Monoclinic Zr4Ni2In5 from first principles

The starting structure is that of Zr4Co2In5 (P2/m), with Co replaced by Ni.

VASP relaxed the atoms and the lattice in PBE, with PBE PAW potentials (Ni_pv, Zr_sv, In_d), a 520 eV cutoff, Gaussian smearing of 0.1 eV and 4×8×3 k-points along the computed cell's own vectors. The spins are collinear and spin–orbit coupling is left out, so no moment has an orbital part. An atom's moment is the part within a sphere round it, so the atoms' moments needn't add up to the cell's.

Computing times, on virtual CPUs of a shared server
Method | k-points | Work | Runs | Total CPU time
PBE (VASP) | 4×8×3 | 1 cell of 11 atoms, relaxed | 7 | 16 h
A total includes any relaxation, mostly from another method's geometry, and further runs for band edges, spin states, other properties or references, whose cells and meshes can differ.

The PBE formation energy is against the pure elements, each relaxed by the same method, and has no fitted corrections. In a test on known compounds, such values lay typically 0.05 eV per atom from measured enthalpies, and over 0.18 in one case of ten. It doesn't show whether the crystal is stable against other compounds.

The crystal is monoclinic (P2/m). Its 11-atom cell in POSCAR format:
Zr4Ni2In5
1.0
7.52 0 0.0191
0 3.3388 0
-0.7305 0 9.0318
Ni Zr In
2 4 5
Direct
0.9263 0 0.3712
0.0737 0 0.6288
0.2067 0.5 0.4369
0.8123 0.5 0.1557
0.7933 0.5 0.5631
0.1877 0.5 0.8443
0.4598 0 0.667
0.8458 0 0.8596
0.5 0 0
0.1542 0 0.1404
0.5402 0 0.333

Spin moments in μB, in the same order of atoms:
PBE: 0.00 0.00 0.00 0.00 0.00 0.00 0.00 0.00 0.00 0.00 0.00

Net spin moment of the 11-atom cell: PBE gives 0.00 μB
Formation energy: PBE gives −0.378 eV/atom
Volume: PBE gives 20.62 Å³ per atom

In PBE the state given has no atom with a moment of 0.1 μB or more, and no gap or one of under 0.1 eV. Its spins started with sizes of 1.5 μB on Ni. The crystal was first relaxed from a start with parallel spins, and two other patterns of signs were then tried at that geometry. Both ended with much the same moments as the first. An order that wasn't tried may lie lower. The relaxation kept the symmetry of the atoms and their starting spins. Any distortions of under 0.02 Å were then averaged out.